Relaxed structures: TmCu2In

In TmCu2In, every Cu atom was replaced by Fe, Ag or Au. Each began in the structure of TmCu2In, and the atoms and the lattice relaxed within its symmetry.

TmCu2In (Fm-3m), spin-polarized, relaxed in PBEsol (VASP):
{"group": "Fm-3m", "cell": {"a": 6.528}, "sites": [["Cu", "8c", 0.25, 0.25, 0.25], ["In", "4a", 0, 0, 0], ["Tm", "4b", 0, 0, 0.5]]}

TmAu2In (Fm-3m), spin-polarized, relaxed in PBEsol (VASP):
{"group": "Fm-3m", "cell": {"a": 6.878}, "sites": [["Au", "8c", 0.25, 0.25, 0.25], ["In", "4a", 0, 0, 0], ["Tm", "4b", 0, 0, 0.5]]}

TmAu2In (Fm-3m), held on the lattice of TmCu2In, spin-polarized, relaxed in PBEsol (VASP):
{"group": "Fm-3m", "cell": {"a": 6.526}, "sites": [["Au", "8c", 0.25, 0.25, 0.25], ["In", "4a", 0, 0, 0], ["Tm", "4b", 0, 0, 0.5]]}
